Relaxed structures: ScN

In ScN, every Sc atom was replaced by Al, Ga or In. Each began in the structure of ScN, and the atoms and the lattice relaxed within its symmetry.

ScN (Fm-3m), relaxed in PW91 (GPAW):
{"group": "Fm-3m", "cell": {"a": 4.502}, "sites": [["N", "4b", 0, 0, 0.5], ["Sc", "4a", 0, 0, 0]]}

ScN (Fm-3m), relaxed in vdW-DF2 (SIESTA):
{"group": "Fm-3m", "cell": {"a": 4.59}, "sites": [["N", "4b", 0, 0, 0.5], ["Sc", "4a", 0, 0, 0]]}

AlN (Fm-3m), relaxed in PW91 (GPAW):
{"group": "Fm-3m", "cell": {"a": 4.073}, "sites": [["Al", "4a", 0, 0, 0], ["N", "4b", 0, 0, 0.5]]}

AlN (Fm-3m), relaxed in vdW-DF2 (SIESTA):
{"group": "Fm-3m", "cell": {"a": 4.156}, "sites": [["Al", "4a", 0, 0, 0], ["N", "4b", 0, 0, 0.5]]}

GaN (Fm-3m), relaxed in PW91 (GPAW):
{"group": "Fm-3m", "cell": {"a": 4.281}, "sites": [["Ga", "4a", 0, 0, 0], ["N", "4b", 0, 0, 0.5]]}

GaN (Fm-3m), relaxed in vdW-DF2 (SIESTA):
{"group": "Fm-3m", "cell": {"a": 4.416}, "sites": [["Ga", "4a", 0, 0, 0], ["N", "4b", 0, 0, 0.5]]}

InN (Fm-3m), relaxed in PW91 (GPAW):
{"group": "Fm-3m", "cell": {"a": 4.695}, "sites": [["In", "4a", 0, 0, 0], ["N", "4b", 0, 0, 0.5]]}

InN (Fm-3m), relaxed in vdW-DF2 (SIESTA):
{"group": "Fm-3m", "cell": {"a": 4.886}, "sites": [["In", "4a", 0, 0, 0], ["N", "4b", 0, 0, 0.5]]}

InN (Fm-3m), held on the lattice of ScN, relaxed in PBEsol (VASP):
{"group": "Fm-3m", "cell": {"a": 4.473}, "sites": [["In", "4a", 0, 0, 0], ["N", "4b", 0, 0, 0.5]]}

InN (Fm-3m), held on the lattice of ScN, relaxed in PW91 (GPAW):
{"group": "Fm-3m", "cell": {"a": 4.502}, "sites": [["In", "4a", 0, 0, 0], ["N", "4b", 0, 0, 0.5]]}

InN (Fm-3m), held on the lattice of ScN, relaxed in vdW-DF2 (SIESTA):
{"group": "Fm-3m", "cell": {"a": 4.589}, "sites": [["In", "4a", 0, 0, 0], ["N", "4b", 0, 0, 0.5]]}
